Trigonal HgBe2SSe2 from first principles

HgBe2SSe2 was modelled from HgZn2SSe2 (P3m1; itself made from ZnSe by substitution) by replacing Zn by Be.

How was it computed?
We optimised the atoms and lattice with plane-wave r2SCAN in our DFT code, keeping the symmetry. For comparison we relaxed it with the hybrid HSE06 (VASP) and PBEsol (our DFT code).

Computing times, on virtual CPUs of a shared Intel Xeon server
Method | k-points | One run
r2SCAN (our DFT code) | 8×8×3 | 81 s on 1 CPU
PBEsol (our DFT code) | 8×8×3 | 44 s on 1 CPU
MS-B86bl (VASP) | 8×8×3 | not given
r2SCAN+D3(BJ)+SOC (our DFT code) | 8×8×3 | 2.2 min on 1 CPU
HSE06 (VASP) | 4×4×2 | not given
Hartree-Fock (VASP) | 4×4×2 | not given
One run is the wall time to compute the 6-atom cell from scratch, at fixed geometry with those k-points, plus any analysis of its bands, orbitals and charges, which differs between methods. Semilocal runs correct the energies, forces and stresses of HSE06 (VASP) and Hartree-Fock (VASP) for a coarse k-mesh, and a single run's time leaves them out.

Spin-orbit coupling is left out of the properties listed below, though the crystal holds Hg. The formation energy's elemental references include the S8 molecule. The HSE06 k-mesh is coarse, which can put its gap about 0.05 eV off.

What does the calculation predict?
Property | Method and value
Band gap (eV) | r2SCAN gives 0.91, HSE06 gives 1.47, PBEsol gives 0.53
Formation energy (eV/atom) | r2SCAN gives −0.645, HSE06 gives −0.629, PBEsol gives −0.546
Volume per atom (Å³) | r2SCAN gives 19.74, HSE06 gives 19.66, PBEsol gives 19.31
Bulk modulus (GPa) | PBEsol gives 68

In r2SCAN the gap is direct; the valence edge is mainly Se p. Hartree-Fock typically makes a semiconductor's gap 5.9 eV too wide. Hartree-Fock in the program VASP disagrees on the band gap, giving 7.58 eV.

What is known of its stability?
At 0 K, r2SCAN finds no imaginary vibration at the zone centre.

Where are the atoms?
{"space_group": "P3m1 (No. 156)", "abc_angstrom": [3.764, 3.764, 9.655], "angles": [90, 90, 120], "sites": [["S", "1c", 0.6667, 0.3333, 0.9087], ["Be", "1a", 0, 0, 0.9753], ["Be", "1c", 0.6667, 0.3333, 0.6936], ["Se", "1b", 0.3333, 0.6667, 0.6183], ["Se", "1a", 0, 0, 0.2016], ["Hg", "1b", 0.3333, 0.6667, 0.3525]]}